Relaxed structures: RbPbI2Br

Hydrostatic pressure was applied to RbPbI2Br. The atoms and the lattice relaxed at each pressure.

RbPbI2Br (P4/mmm), unstable to distortion according to a learned potential, relaxed in PBE (VASP):
{"group": "P4/mmm", "cell": {"a": 6.408, "c": 5.958}, "sites": [["Br", "1b", 0, 0, 0.5], ["I", "2f", 0, 0.5, 0], ["Pb", "1a", 0, 0, 0], ["Rb", "1d", 0.5, 0.5, 0.5]]}

RbPbI2Br (P4/mmm), at 1 GPa, relaxed in PBE (VASP):
{"group": "P4/mmm", "cell": {"a": 6.288, "c": 5.857}, "sites": [["Br", "1b", 0, 0, 0.5], ["I", "2f", 0, 0.5, 0], ["Pb", "1a", 0, 0, 0], ["Rb", "1d", 0.5, 0.5, 0.5]]}

RbPbI2Br (P4/mmm), at 2 GPa, relaxed in PBE (VASP):
{"group": "P4/mmm", "cell": {"a": 6.193, "c": 5.777}, "sites": [["Br", "1b", 0, 0, 0.5], ["I", "2f", 0, 0.5, 0], ["Pb", "1a", 0, 0, 0], ["Rb", "1d", 0.5, 0.5, 0.5]]}

RbPbI2Br (P4/mmm), at 3 GPa, relaxed in PBE (VASP):
{"group": "P4/mmm", "cell": {"a": 6.115, "c": 5.71}, "sites": [["Br", "1b", 0, 0, 0.5], ["I", "2f", 0, 0.5, 0], ["Pb", "1a", 0, 0, 0], ["Rb", "1d", 0.5, 0.5, 0.5]]}
